Relaxed structures: CaMg2Sb2

Biaxial strain was applied to CaMg2Sb2 in the (10-10) plane. Positive strain is tensile. The atoms and the rest of the lattice relaxed, so that the only stress is the imposed one.

CaMg2Sb2 (P-3m1), relaxed in LDA (SIESTA):
{"group": "P-3m1", "cell": {"a": 4.6, "c": 7.361}, "sites": [["Ca", "1a", 0, 0, 0], ["Mg", "2d", "1/3", "2/3", 0.6319], ["Sb", "2d", "1/3", "2/3", 0.2392]]}

CaMg2Sb2 (P-3m1), -1.2% biaxial strain in the (10-10) plane, relaxed in PBEsol (our DFT code):
{"group": "C2/m", "cell": {"a": 8.095, "b": 4.582, "c": 7.364, "beta": 90.16}, "sites": [["Ca", "2a", 0, 0, 0], ["Mg", "4i", 0.1649, 0.5, 0.3673], ["Sb", "4i", 0.1666, 0.5, 0.7599]]}

CaMg2Sb2 (P-3m1), -1.2% biaxial strain in the (10-10) plane, relaxed in PBE (VASP):
{"group": "C2/m", "cell": {"a": 8.182, "b": 4.632, "c": 7.49, "beta": 90.14}, "sites": [["Ca", "2a", 0, 0, 0], ["Mg", "4i", 0.165, 0.5, 0.3683], ["Sb", "4i", 0.1666, 0.5, 0.7574]]}

CaMg2Sb2 (P-3m1), -1.2% biaxial strain in the (10-10) plane, relaxed in LDA (SIESTA):
{"group": "C2/m", "cell": {"a": 8.03, "b": 4.544, "c": 7.273, "beta": 90.16}, "sites": [["Ca", "2a", 0, 0, 0], ["Mg", "4i", 0.1647, 0.5, 0.3672], ["Sb", "4i", 0.1667, 0.5, 0.7621]]}

CaMg2Sb2 (P-3m1), +1.2% biaxial strain in the (10-10) plane, relaxed in PBEsol (our DFT code):
{"group": "C2/m", "cell": {"a": 7.971, "b": 4.693, "c": 7.542, "beta": 90.14}, "sites": [["Ca", "2a", 0, 0, 0], ["Mg", "4i", 0.1684, 0.5, 0.6309], ["Sb", "4i", 0.1668, 0.5, 0.2427]]}

CaMg2Sb2 (P-3m1), +1.2% biaxial strain in the (10-10) plane, relaxed in PBE (VASP):
{"group": "C2/m", "cell": {"a": 8.061, "b": 4.745, "c": 7.672, "beta": 90.11}, "sites": [["Ca", "2a", 0, 0, 0], ["Mg", "4i", 0.1683, 0.5, 0.63], ["Sb", "4i", 0.1669, 0.5, 0.2452]]}

CaMg2Sb2 (P-3m1), +1.2% biaxial strain in the (10-10) plane, relaxed in LDA (SIESTA):
{"group": "C2/m", "cell": {"a": 7.905, "b": 4.655, "c": 7.449, "beta": 90.14}, "sites": [["Ca", "2a", 0, 0, 0], ["Mg", "4i", 0.1686, 0.5, 0.631], ["Sb", "4i", 0.1667, 0.5, 0.2404]]}

CaMg2Sb2 (P-3m1), +2.4% biaxial strain in the (10-10) plane, relaxed in PBEsol (our DFT code):
{"group": "C2/m", "cell": {"a": 7.91, "b": 4.749, "c": 7.632, "beta": 90.25}, "sites": [["Ca", "2a", 0, 0, 0], ["Mg", "4i", 0.1701, 0.5, 0.6301], ["Sb", "4i", 0.167, 0.5, 0.2441]]}

CaMg2Sb2 (P-3m1), +2.4% biaxial strain in the (10-10) plane, relaxed in PBE (VASP):
{"group": "C2/m", "cell": {"a": 8.002, "b": 4.801, "c": 7.763, "beta": 90.19}, "sites": [["Ca", "2a", 0, 0, 0], ["Mg", "4i", 0.1699, 0.5, 0.6292], ["Sb", "4i", 0.1672, 0.5, 0.2466]]}

CaMg2Sb2 (P-3m1), +2.4% biaxial strain in the (10-10) plane, relaxed in LDA (SIESTA):
{"group": "C2/m", "cell": {"a": 7.842, "b": 4.71, "c": 7.538, "beta": 90.27}, "sites": [["Ca", "2a", 0, 0, 0], ["Mg", "4i", 0.1706, 0.5, 0.63], ["Sb", "4i", 0.1667, 0.5, 0.2417]]}

CaMg2Sb2 (P-3m1), +2.4% biaxial strain in the (10-10) plane, other dimensions held, relaxed in PBEsol (our DFT code):
{"group": "C2/m", "cell": {"a": 8.032, "b": 4.749, "c": 7.632, "beta": 90.0}, "sites": [["Ca", "2a", 0, 0, 0], ["Mg", "4i", 0.1686, 0.5, 0.6309], ["Sb", "4i", 0.1671, 0.5, 0.2444]]}

CaMg2Sb2 (P-3m1), +2.4% biaxial strain in the (10-10) plane, other dimensions held, relaxed in PBE (VASP):
{"group": "C2/m", "cell": {"a": 8.121, "b": 4.801, "c": 7.763, "beta": 90.0}, "sites": [["Ca", "2a", 0, 0, 0], ["Mg", "4i", 0.1685, 0.5, 0.6299], ["Sb", "4i", 0.1672, 0.5, 0.247]]}

CaMg2Sb2 (P-3m1), +2.4% biaxial strain in the (10-10) plane, other dimensions held, relaxed in LDA (SIESTA):
{"group": "C2/m", "cell": {"a": 7.967, "b": 4.71, "c": 7.538, "beta": 90.0}, "sites": [["Ca", "2a", 0, 0, 0], ["Mg", "4i", 0.1689, 0.5, 0.6309], ["Sb", "4i", 0.1668, 0.5, 0.242]]}
